Crystal record: Sr5Te4Se (C2/m)

This crystal was built from Sr5S4Se (C2/m) by replacing S by Te.

How was it computed?
VASP relaxed the cell in HSE06, with PBE PAW potentials (Se, Sr_sv, Te_GW), a 520 eV cutoff, Gaussian smearing of 0.02 eV, 25% exact exchange screened at 0.2 1/Å, and energies, forces and stresses corrected to twice the k-points along each axis by r2SCAN's change. A copy was also relaxed with r2SCAN (VASP) and the machine-learned potential MACE-MPA-0.

Computing times, on virtual CPUs of a shared Intel Xeon server
Method | k-points | One run
HSE06 (VASP) | 3×3×3 | 11 min on 16 CPUs
r2SCAN (VASP) | 6×6×6 | 4.5 min on 12 CPUs
TASK (VASP) | 6×6×6 | 5.4 min on 4 CPUs
HSE03 (VASP) | 3×3×3 | 4.5 min on 16 CPUs
MACE-MPA-0 | n/a | under 1 s on 1 CPU
One run is the wall time to compute the 10-atom cell from scratch, at fixed geometry with those k-points, plus any analysis of its bands, orbitals and charges, which differs between methods. Semilocal runs correct the energies, forces and stresses of HSE06 (VASP) for a coarse k-mesh, and a single run's time leaves them out.

Spin-orbit coupling is left out of the properties listed below, though the crystal holds Te. The HSE06 k-mesh is coarse, which can put its gap about 0.1 eV off.

Where are the atoms?
data_Sr5Te4Se
_symmetry_space_group_name_H-M 'C2/m'
_symmetry_Int_Tables_number 12
_cell_length_a 15.517
_cell_length_b 4.673
_cell_length_c 11.465
_cell_angle_alpha 90
_cell_angle_beta 119.52
_cell_angle_gamma 90
loop_
_atom_site_label
_atom_site_fract_x
_atom_site_fract_y
_atom_site_fract_z
Te1 0.1985 0 0.3035
Te2 0.3981 0 0.0998
Se1 0 0 0.5
Sr1 0 0 0
Sr2 0.1961 0 0.7906
Sr3 0.594 0 0.4052

What does the calculation predict?
Property | Method and value
Band gap (eV) | HSE06 gives 2.50, r2SCAN gives 2.16
Formation energy (eV/atom) | HSE06 gives −2.001, r2SCAN gives −2.096, MACE-MPA-0 gives −1.820
Volume per atom (Å³) | HSE06 gives 36.17, r2SCAN gives 36.37, MACE-MPA-0 gives 36.56
Bulk modulus (GPa) | MACE-MPA-0 gives 35

In HSE06 the gap is indirect; the valence edge is mainly Te p. TASK in the program VASP disagrees on the band gap, giving 3.13 eV.

What is known of its stability?
At 0 K, MACE-MPA-0 finds no imaginary vibration in a supercell of 40 atoms.